Relaxed structures: La2Cu3AuAs4

In La2Cu3AuAs4, one Cu atom in 9 (4-fold site) was replaced by Mn, Zn or Pd. All runs used one cell of 30 atoms, in which the atoms and the lattice relaxed.

La2Cu3AuAs4 (C222), relaxed in r2SCAN:
{"group": "C222", "cell": {"a": 6.253, "b": 6.312, "c": 9.767}, "sites": [["As", "2c", 0, 0.5, 0.5], ["As", "2d", 0, 0, 0.5], ["As", "4k", 0.25, 0.25, 0.8555], ["Au", "2b", 0, 0.5, 0], ["Cu", "2a", 0, 0, 0], ["Cu", "4k", 0.25, 0.25, 0.6123], ["La", "4k", 0.25, 0.25, 0.2595]]}

La2Cu3AuAs4 (C222), relaxed in HSE06:
{"group": "C222", "cell": {"a": 6.214, "b": 6.288, "c": 9.889}, "sites": [["As", "2c", 0, 0.5, 0.5], ["As", "2d", 0, 0, 0.5], ["As", "4k", 0.25, 0.25, 0.8551], ["Au", "2b", 0, 0.5, 0], ["Cu", "2a", 0, 0, 0], ["Cu", "4k", 0.25, 0.25, 0.6152], ["La", "4k", 0.25, 0.25, 0.2609]]}

Mn substituting for Cu (4-fold site) in La2Cu3AuAs4 (C222), 1 in 9, spin-polarized, relaxed in r2SCAN:
{"group": "C222", "cell": {"a": 6.315, "b": 18.903, "c": 9.765}, "sites": [["As", "2c", 0, 0.5, 0.5], ["As", "2d", 0, 0, 0.5], ["As", "4h", 0, 0.1673, 0.5], ["As", "4h", 0, 0.3323, 0.5], ["As", "4k", 0.25, 0.25, 0.1416], ["As", "8l", 0.2488, 0.4174, 0.8533], ["Au", "2b", 0, 0.5, 0], ["Au", "4g", 0, 0.1634, 0], ["Cu", "4g", 0, 0.333, 0], ["Cu", "4k", 0.25, 0.25, 0.3865], ["Cu", "8l", 0.25, 0.0837, 0.6098], ["La", "4k", 0.25, 0.25, 0.7419], ["La", "8l", 0.2472, 0.415, 0.2659], ["Mn", "2a", 0, 0, 0]]}

Mn substituting for Cu (4-fold site) in La2Cu3AuAs4 (C222), 1 in 9, spin-polarized, relaxed in PBEsol:
{"group": "C222", "cell": {"a": 6.192, "b": 18.679, "c": 9.692}, "sites": [["As", "2c", 0, 0.5, 0.5], ["As", "2d", 0, 0, 0.5], ["As", "4h", 0, 0.1669, 0.5], ["As", "4h", 0, 0.3324, 0.5], ["As", "4k", 0.25, 0.25, 0.1416], ["As", "8l", 0.247, 0.0816, 0.856], ["Au", "2b", 0, 0.5, 0], ["Au", "4g", 0, 0.1651, 0], ["Cu", "4g", 0, 0.3341, 0], ["Cu", "4k", 0.25, 0.25, 0.385], ["Cu", "8l", 0.2491, 0.4164, 0.6132], ["La", "4k", 0.25, 0.25, 0.743], ["La", "8l", 0.2488, 0.4157, 0.2614], ["Mn", "2a", 0, 0, 0]]}

Zn substituting for Cu (4-fold site) in La2Cu3AuAs4 (C222), 1 in 9, relaxed in r2SCAN:
{"group": "C222", "cell": {"a": 6.342, "b": 18.979, "c": 9.691}, "sites": [["As", "2c", 0, 0.5, 0.5], ["As", "2d", 0, 0, 0.5], ["As", "4h", 0, 0.1662, 0.5], ["As", "4h", 0, 0.3339, 0.5], ["As", "4k", 0.25, 0.25, 0.1469], ["As", "8l", 0.246, 0.4144, 0.8571], ["Au", "2b", 0, 0.5, 0], ["Au", "4g", 0, 0.1694, 0], ["Cu", "4g", 0, 0.3292, 0], ["Cu", "4k", 0.25, 0.25, 0.3915], ["Cu", "8l", 0.2491, 0.0829, 0.6118], ["La", "4k", 0.25, 0.25, 0.7394], ["La", "8l", 0.2475, 0.4151, 0.2606], ["Zn", "2a", 0, 0, 0]]}

Zn substituting for Cu (4-fold site) in La2Cu3AuAs4 (C222), 1 in 9, relaxed in PBEsol:
{"group": "C222", "cell": {"a": 6.252, "b": 18.781, "c": 9.616}, "sites": [["As", "2c", 0, 0.5, 0.5], ["As", "2d", 0, 0, 0.5], ["As", "4h", 0, 0.1663, 0.5], ["As", "4h", 0, 0.3339, 0.5], ["As", "4k", 0.25, 0.25, 0.1457], ["As", "8l", 0.2424, 0.4135, 0.8572], ["Au", "2b", 0, 0.5, 0], ["Au", "4g", 0, 0.1683, 0], ["Cu", "4g", 0, 0.3288, 0], ["Cu", "4k", 0.25, 0.25, 0.3896], ["Cu", "8l", 0.2493, 0.083, 0.6129], ["La", "4k", 0.25, 0.25, 0.7405], ["La", "8l", 0.2486, 0.4155, 0.2589], ["Zn", "2a", 0, 0, 0]]}

Pd substituting for Cu (4-fold site) in La2Cu3AuAs4 (C222), 1 in 9, relaxed in r2SCAN:
{"group": "C222", "cell": {"a": 6.278, "b": 18.792, "c": 9.817}, "sites": [["As", "2c", 0, 0.5, 0.5], ["As", "2d", 0, 0, 0.5], ["As", "4h", 0, 0.1667, 0.5], ["As", "4h", 0, 0.333, 0.5], ["As", "4k", 0.25, 0.25, 0.1449], ["As", "8l", 0.2386, 0.4131, 0.854], ["Au", "2b", 0, 0.5, 0], ["Au", "4g", 0, 0.1662, 0], ["Cu", "4g", 0, 0.33, 0], ["Cu", "4k", 0.25, 0.25, 0.3865], ["Cu", "8l", 0.2489, 0.4166, 0.6125], ["La", "4k", 0.25, 0.25, 0.7407], ["La", "8l", 0.2475, 0.0825, 0.2549], ["Pd", "2a", 0, 0, 0]]}

Pd substituting for Cu (4-fold site) in La2Cu3AuAs4 (C222), 1 in 9, relaxed in PBEsol:
{"group": "C222", "cell": {"a": 6.196, "b": 18.539, "c": 9.758}, "sites": [["As", "2c", 0, 0.5, 0.5], ["As", "2d", 0, 0, 0.5], ["As", "4h", 0, 0.1667, 0.5], ["As", "4h", 0, 0.3331, 0.5], ["As", "4k", 0.25, 0.25, 0.1444], ["As", "8l", 0.2408, 0.4137, 0.855], ["Au", "2b", 0, 0.5, 0], ["Au", "4g", 0, 0.1667, 0], ["Cu", "4g", 0, 0.3308, 0], ["Cu", "4k", 0.25, 0.25, 0.3851], ["Cu", "8l", 0.2494, 0.4167, 0.6143], ["La", "4k", 0.25, 0.25, 0.7419], ["La", "8l", 0.2483, 0.0828, 0.2549], ["Pd", "2a", 0, 0, 0]]}

Pd substituting for Cu (4-fold site) in La2Cu3AuAs4 (C222), 1 in 9, relaxed in HSE06:
{"group": "C222", "cell": {"a": 6.218, "b": 18.642, "c": 9.994}, "sites": [["As", "2c", 0, 0.5, 0.5], ["As", "2d", 0, 0, 0.5], ["As", "4h", 0, 0.1667, 0.5], ["As", "4h", 0, 0.3331, 0.5], ["As", "4k", 0.25, 0.25, 0.1459], ["As", "8l", 0.2414, 0.4137, 0.8538], ["Au", "2b", 0, 0.5, 0], ["Au", "4g", 0, 0.1671, 0], ["Cu", "4g", 0, 0.331, 0], ["Cu", "4k", 0.25, 0.25, 0.3828], ["Cu", "8l", 0.2492, 0.4168, 0.6169], ["La", "4k", 0.25, 0.25, 0.7407], ["La", "8l", 0.2477, 0.0823, 0.2544], ["Pd", "2a", 0, 0, 0]]}
